Relaxed structures: Ge3Si

One point defect at a time was put into Ge3Si: Si vacancy; Li interstitial. The perfect cell has 32 atoms. Its lattice was held, and the atoms relaxed.

A neutral Si vacancy in Ge3Si (R-3m), 32-atom cell, relaxed in PBEsol (GPAW):
{"group": "R3m", "cell": {"a": 7.95, "c": 38.925}, "sites": [["Ge", "3a", 0, 0, 0.1474], ["Ge", "3a", 0, 0, 0.3431], ["Ge", "3a", 0, 0, 0.4066], ["Ge", "3a", 0, 0, 0.5912], ["Ge", "3a", 0, 0, 0.6563], ["Ge", "3a", 0, 0, 0.9018], ["Ge", "9b", 0.0004, 0.5002, 0.5908], ["Ge", "9b", 0.0009, 0.5004, 0.6543], ["Ge", "9b", 0.0023, 0.5012, 0.9014], ["Ge", "9b", 0.1691, 0.3383, 0.6783], ["Ge", "9b", 0.17, 0.3399, 0.4254], ["Ge", "9b", 0.1878, 0.3755, 0.7426], ["Si", "3a", 0, 0, 0.8397], ["Si", "9b", 0.001, 0.5005, 0.1542], ["Si", "9b", 0.1667, 0.3334, 0.1718]]}

A neutral Li interstitial in Ge3Si (R-3m), 32-atom cell, relaxed in PBEsol (GPAW):
{"group": "R3m", "cell": {"a": 7.95, "c": 38.925}, "sites": [["Ge", "3a", 0, 0, 0.0925], ["Ge", "3a", 0, 0, 0.1555], ["Ge", "3a", 0, 0, 0.4021], ["Ge", "3a", 0, 0, 0.596], ["Ge", "3a", 0, 0, 0.8469], ["Ge", "3a", 0, 0, 0.9098], ["Ge", "9b", 0.0017, 0.5008, 0.8445], ["Ge", "9b", 0.1673, 0.3346, 0.241], ["Ge", "9b", 0.1678, 0.3355, 0.7373], ["Ge", "9b", 0.168, 0.3361, 0.9291], ["Ge", "9b", 0.1683, 0.3365, 0.4253], ["Ge", "9b", 0.1713, 0.3427, 0.4896], ["Li", "3a", 0, 0, 0.4668], ["Si", "3a", 0, 0, 0.3405], ["Si", "3a", 0, 0, 0.658], ["Si", "9b", 0.0017, 0.5009, 0.6576], ["Si", "9b", 0.167, 0.3339, 0.6755]]}
